Trigonal Ru2RhAg from first principles

Ru2RhAg was derived from Ru2RhPt (P3m1; itself made from Rh by substitution) by replacing Pt by Ag.

Method
We optimised the atoms and lattice with plane-wave PBEsol, keeping the symmetry. For comparison we relaxed it with the machine-learned potential PET-OMat-S.

Computing times, on virtual CPUs of a shared Intel Xeon (Granite Rapids) server
Method | k-points | Work | Runs | Total CPU time
PBEsol | 17×17×5 | 4 cells of 4 atoms, relaxed, with phonons, plasma energy and resistivity | 130 | 31 h
r2SCAN | 17×17×5 | 4 cells of 4 atoms, relaxed, with phonons and plasma energy | 76 | 7.1 h
PET-OMat-S | n/a | 4 cells of 4 atoms, relaxed, with phonons and elastic constants | 150 | 1 min
This crystal was computed as one of a series. A total includes any relaxation, mostly from another method's geometry, and further runs for band edges, spin states, other properties or references, whose cells and meshes can differ.

The plasma energy is the unscreened one, from the bands' slopes on the Fermi surface, which was sampled on a fine grid of its own, and not on the k-mesh. It is not the plasmon's energy, which is shifted by transitions between bands. Among metals that have been measured, Drude fits to optical data mostly come within 10% of such values for simple and noble metals. They are up to about 40% lower for transition metals and their compounds, and lower still for strongly correlated ones. The mean over directions is a root mean square, and can be far from the value in any one direction: here the values in the basal plane and along c differ by a factor of up to 1.7. The resistivity is only the part that phonons cause in a perfect, ordered crystal, by the Boltzmann equation with harmonic phonons and no thermal expansion. In tests, half of 39 compounds measured 1.2 to 2 times PBEsol's, in part from their defects. A third measured more, carbides often several times as much, and a few somewhat less. The mean over directions is the inverse of the mean conductivity, and is near a polycrystal's value.

Structure
The crystal is trigonal (P3m1). Its primitive cell in extended XYZ format, in Å:
4
Lattice="2.7124 0 0 -1.3562 2.349 0 0 0 8.9192" pbc="T T T"
Ru 0 0 4.642
Ru 1.356 0.783 6.663
Rh 0 0 8.764
Ag 0 1.566 2.229

Properties
Method | Formation energy (eV/atom) | Volume per atom (Å³) | Resistivity from phonons at 300 K (mean over directions), in μΩ cm | Drude plasma energy (mean over directions), in eV
PBEsol | 0.151 | 14.21 | 18.4 | 6.12
PET-OMat-S | 0.149 | 14.83 | n/a | n/a

It has no band gap in PBEsol, and the states at the Fermi level are mainly Ru d and Rh d.

Stability
At 0 K, PBEsol finds no imaginary vibration in a supercell of 128 atoms. In PBEsol it is unstable against its elements.